Tetragonal V2W from first principles

This crystal was modelled from Nb2W (I4/mmm) by replacing Nb by V.

How was it computed?
The geometry is from r2SCAN (our DFT code, 500 eV cutoff) under symmetry constraints. Values from the hybrid HSE06 (our DFT code) follow a separate relaxation.

Computing times, on virtual CPUs of a shared AMD EPYC server
Method | k-points | One run
r2SCAN (our DFT code) | 11×11×11 | 24 s on 1 CPU
TM (VASP) | 11×11×11 | not given
r2SCAN+rVV10 (VASP) | 11×11×11 | not given
HSE06 (our DFT code) | 9×9×9 | 34 s on 2 CPUs
HISS (our DFT code) | 9×9×9 | 42 s on 2 CPUs
PBEsol+DMFT (w2dynamics) | 20×20×20 | not given
One run is the wall time to compute the 3-atom cell from scratch, at fixed geometry with those k-points, plus any analysis of its bands, orbitals and charges, which differs between methods. DMFT's k-points and times are for primitive cells, which can have fewer atoms, and one run covers its bands and all the iterations of its loop.

The plasma energy is the unscreened one, from the bands' slopes on the Fermi surface, which was sampled on a fine grid of its own, and not on the k-mesh. It is not the plasmon's energy, which is shifted by transitions between bands. Among metals that have been measured, Drude fits to optical data mostly come within 10% of such values for simple and noble metals. They are up to about 40% lower for transition metals and their compounds, and lower still for strongly correlated ones. The mean over directions is a root mean square. Spin-orbit coupling can matter with W: in tests on metals with 5d elements, it lowered the plasma energy by 5% typically and 17% at most. The resistivity is only the part that phonons cause in a perfect, ordered crystal, by the Boltzmann equation with harmonic phonons and no thermal expansion. In tests, half of 74 compounds measured 1.1 to 2 times r2SCAN's value, or 1.2 to 2.1 times PBEsol's, in part from their defects. A quarter measured more, carbides often several times as much, and a few about a third less than was computed. Spin-orbit coupling is left out, and can matter with W: in tests with Ta, W, Re, Ir and Pt, leaving it out put the resistivity 4 to 36% low. The mean over directions is the inverse of the mean conductivity, and is near a polycrystal's value. HSE06 tends to make a metal's bands too wide and its moments too large, so a GGA is often nearer to measurement.

Where are the atoms?
{"space_group": "I4/mmm (No. 139)", "abc_angstrom": [3.046, 3.046, 9.096], "angles": [90, 90, 90], "sites": [["V", "4e", 0, 0, 0.3325], ["W", "2a", 0, 0, 0]]}

What does the calculation predict?
Formation energy (eV/atom): r2SCAN gives −0.054, HSE06 gives −0.049
Volume per atom (Å³): r2SCAN gives 14.07, HSE06 gives 13.92
Resistivity from phonons at 300 K (mean over directions), in μΩ cm: r2SCAN gives 15.9
Drude plasma energy (mean over directions), in eV: r2SCAN gives 7.04

It has no band gap in r2SCAN, and the states at the Fermi level are mainly V d and W d. It has none in HSE06 or HISS either. Dynamical mean-field theory (PBEsol+DMFT in w2dynamics; U = 4.9 eV and J = 0.64 eV on V d) describes the paramagnet at 600 K. Such results depend on U and J. The paramagnet is a Fermi liquid. It has a mass enhancement of 1.2 and no large unscreened d moment.

What is known of its stability?
At 0 K, r2SCAN finds no imaginary vibration in a supercell of 192 atoms, though HSE06 finds it unstable against strain.